Relaxed structures: Ta2NbN3

Biaxial strain was applied to Ta2NbN3 in the (10-10) plane. Positive strain is tensile. The atoms and the rest of the lattice relaxed, so that the only stress is the imposed one.

Ta2NbN3 (P-6), -1% biaxial strain in the (10-10) plane, relaxed in PBEsol (VASP):
{"group": "Pm", "cell": {"a": 5.136, "b": 2.867, "c": 5.204, "beta": 119.57}, "sites": [["N", "1a", 0.0605, 0, 0.3357], ["N", "1a", 0.2766, 0, 0.9403], ["N", "1a", 0.6652, 0, 0.7241], ["Nb", "1b", 0, 0.5, 0.0007], ["Ta", "1a", 0.6653, 0, 0.3333], ["Ta", "1b", 0.3325, 0.5, 0.666]]}

Ta2NbN3 (P-6), -0.5% biaxial strain in the (10-10) plane, relaxed in PBEsol (VASP):
{"group": "Pm", "cell": {"a": 5.162, "b": 2.881, "c": 5.196, "beta": 119.78}, "sites": [["N", "1a", 0.0601, 0, 0.3357], ["N", "1a", 0.2763, 0, 0.9402], ["N", "1a", 0.6647, 0, 0.724], ["Nb", "1b", 0, 0.5, 0.0003], ["Ta", "1a", 0.666, 0, 0.3333], ["Ta", "1b", 0.3329, 0.5, 0.6663]]}

Ta2NbN3 (P-6), +0.5% biaxial strain in the (10-10) plane, relaxed in PBEsol (VASP):
{"group": "Pm", "cell": {"a": 5.18, "b": 2.91, "c": 5.18, "beta": 119.57}, "sites": [["N", "1a", 0.3355, 0, 0.2758], ["N", "1a", 0.7236, 0, 0.0594], ["N", "1a", 0.9399, 0, 0.6637], ["Nb", "1b", 0.0003, 0.5, 0], ["Ta", "1a", 0.334, 0, 0.6674], ["Ta", "1b", 0.6667, 0.5, 0.3337]]}

Ta2NbN3 (P-6), +1% biaxial strain in the (10-10) plane, relaxed in PBEsol (VASP):
{"group": "Pm", "cell": {"a": 5.173, "b": 2.925, "c": 5.173, "beta": 119.15}, "sites": [["N", "1a", 0.3353, 0, 0.2757], ["N", "1a", 0.7232, 0, 0.0591], ["N", "1a", 0.9396, 0, 0.6633], ["Nb", "1b", 0.0006, 0.5, 0.9999], ["Ta", "1a", 0.3346, 0, 0.668], ["Ta", "1b", 0.6667, 0.5, 0.334]]}

Ta2NbN3 (P-6), +1% biaxial strain in the (10-10) plane, other dimensions held, relaxed in PBEsol (VASP):
{"group": "Pm", "cell": {"a": 5.201, "b": 2.925, "c": 5.201, "beta": 119.51}, "sites": [["N", "1a", 0.0589, 0, 0.7228], ["N", "1a", 0.2765, 0, 0.3357], ["N", "1a", 0.6635, 0, 0.9404], ["Nb", "1b", 0, 0.5, 0.0003], ["Ta", "1a", 0.6674, 0, 0.3341], ["Ta", "1b", 0.3337, 0.5, 0.6667]]}
